Relaxed structures: Sr2Ag

Films of Sr2Ag with (101) faces were cut to different thicknesses. Each has the bulk's composition, and bare surfaces. The in-plane lattice was held at the bulk's, and all atoms relaxed.

Sr2Ag (I4/mcm), relaxed in r2SCAN:
{"group": "I4/mcm", "cell": {"a": 7.909, "c": 7.333}, "sites": [["Ag", "4a", 0, 0, 0.25], ["Sr", "8h", 0.1818, 0.3182, 0.5]]}

Sr2Ag (I4/mcm), relaxed in PBEsol:
{"group": "I4/mcm", "cell": {"a": 7.792, "c": 7.136}, "sites": [["Ag", "4a", 0, 0, 0.25], ["Sr", "8h", 0.18, 0.32, 0.5]]}

The (101) surface of Sr2Ag (I4/mcm), 7.9 Å film, relaxed in r2SCAN:
9
Lattice="6.6871 -0.018 0 -1.9929 6.3833 0 0 0 19.0003" pbc="T T F"
Sr 4.385 3.411 6.459
Ag 1.017 4.088 7.122
Sr 1.394 0.806 7.213
Sr 2.687 6.123 9.109
Ag 2.957 2.735 9.5
Sr -0.413 3.496 9.891
Sr 1.576 0.671 11.787
Ag 4.823 1.281 11.878
Sr 3.181 4.299 12.542

The (101) surface of Sr2Ag (I4/mcm), 7.9 Å film, relaxed in PBEsol:
9
Lattice="6.5645 -0.0001 0 -1.9395 6.2714 0 0 0 19.0003" pbc="T T F"
Sr 4.342 3.33 6.512
Ag 1.062 3.992 7.183
Sr 1.383 0.766 7.264
Sr 2.679 6.039 9.109
Ag 2.908 2.695 9.5
Sr -0.393 3.463 9.891
Sr 1.516 0.668 11.736
Ag 4.693 1.314 11.817
Sr 3.092 4.252 12.489

The (101) surface of Sr2Ag (I4/mcm), 10.5 Å film, relaxed in r2SCAN:
12
Lattice="6.6871 -0.018 0 -1.9929 6.3833 0 0 0 21.6317" pbc="T T F"
Sr 4.42 3.415 6.396
Sr 1.412 0.754 7.106
Ag 1.051 4.051 7.197
Sr 2.687 6.195 9.13
Ag 2.829 2.834 9.226
Sr -0.486 3.414 9.924
Sr 1.691 0.611 11.708
Ag 5.063 1.173 12.406
Sr 3.213 4.195 12.501
Ag -1.838 6.357 14.435
Sr -0.207 3.271 14.526
Sr 3.472 0.592 15.236

The (101) surface of Sr2Ag (I4/mcm), 10.5 Å film, relaxed in PBEsol:
12
Lattice="6.5645 -0.0001 0 -1.9395 6.2714 0 0 0 21.6317" pbc="T T F"
Sr 4.351 3.348 6.477
Sr 1.386 0.733 7.188
Ag 1.051 3.987 7.249
Sr 2.668 6.101 9.163
Ag 2.802 2.781 9.271
Sr -0.457 3.367 9.946
Sr 1.651 0.594 11.686
Ag 4.956 1.18 12.361
Sr 3.15 4.131 12.469
Sr -0.192 3.228 14.444
Ag -1.797 6.246 14.383
Sr 3.407 0.613 15.155

The (101) surface of Sr2Ag (I4/mcm), 13.2 Å film, relaxed in r2SCAN:
15
Lattice="6.6871 -0.018 0 -1.9929 6.3833 0 0 0 24.2631" pbc="T T F"
Sr 4.425 3.386 6.359
Sr 1.417 0.737 7.092
Ag 1.079 4.03 7.145
Sr 2.68 6.168 9.089
Ag 2.871 2.798 9.225
Sr -0.454 3.437 9.855
Sr 1.632 0.626 11.727
Ag 4.937 1.275 12.132
Sr 3.3 4.309 12.536
Sr -0.085 3.165 14.409
Ag -1.678 6.152 15.038
Sr 3.591 0.583 15.175
Ag 0.029 4.805 17.119
Sr 3.47 4.137 17.172
Sr 0.417 1.428 17.904

The (101) surface of Sr2Ag (I4/mcm), 13.2 Å film, relaxed in PBEsol:
15
Lattice="6.5645 -0.0001 0 -1.9395 6.2714 0 0 0 24.2631" pbc="T T F"
Sr 4.379 3.305 6.479
Sr 1.411 0.705 7.209
Ag 1.102 3.953 7.236
Sr 2.683 6.067 9.15
Ag 2.86 2.733 9.311
Sr -0.411 3.384 9.912
Sr 1.599 0.598 11.732
Ag 4.847 1.264 12.132
Sr 3.232 4.234 12.531
Sr -0.077 3.138 14.351
Ag -1.666 6.07 14.952
Sr 3.511 0.614 15.113
Ag 0.019 4.751 17.027
Sr 3.39 4.087 17.054
Sr 0.371 1.419 17.784

The (101) surface of Sr2Ag (I4/mcm), 15.8 Å film, relaxed in r2SCAN:
18
Lattice="6.6871 -0.018 0 -1.9929 6.3833 0 0 0 26.8946" pbc="T T F"
Sr 4.438 3.388 6.352
Sr 1.431 0.726 7.064
Ag 1.08 4.03 7.143
Sr 2.697 6.166 9.095
Ag 2.863 2.794 9.18
Sr -0.452 3.389 9.861
Sr 1.694 0.597 11.678
Ag 5.089 1.146 12.309
Sr 3.287 4.183 12.456
Sr -0.116 3.305 14.439
Ag -1.917 6.342 14.585
Sr 3.47 0.508 15.217
Sr 3.623 4.099 17.034
Ag 0.308 4.694 17.715
Sr 0.475 1.323 17.799
Sr 3.734 0.379 19.83
Ag 2.091 3.458 19.751
Sr -1.267 4.101 20.543

The (101) surface of Sr2Ag (I4/mcm), 15.8 Å film, relaxed in PBEsol:
18
Lattice="6.5645 -0.0001 0 -1.9395 6.2714 0 0 0 26.8946" pbc="T T F"
Sr 4.384 3.305 6.492
Sr 1.417 0.694 7.201
Ag 1.094 3.955 7.258
Sr 2.694 6.062 9.184
Ag 2.842 2.73 9.281
Sr -0.416 3.331 9.943
Sr 1.669 0.568 11.707
Ag 4.998 1.139 12.328
Sr 3.228 4.108 12.483
Sr -0.095 3.264 14.411
Ag -1.865 6.233 14.567
Sr 3.403 0.532 15.188
Sr 3.549 4.041 16.952
Ag 0.291 4.642 17.613
Sr 0.439 1.309 17.711
Ag 2.039 3.416 19.636
Sr 3.655 0.407 19.694
Sr -1.251 4.067 20.403
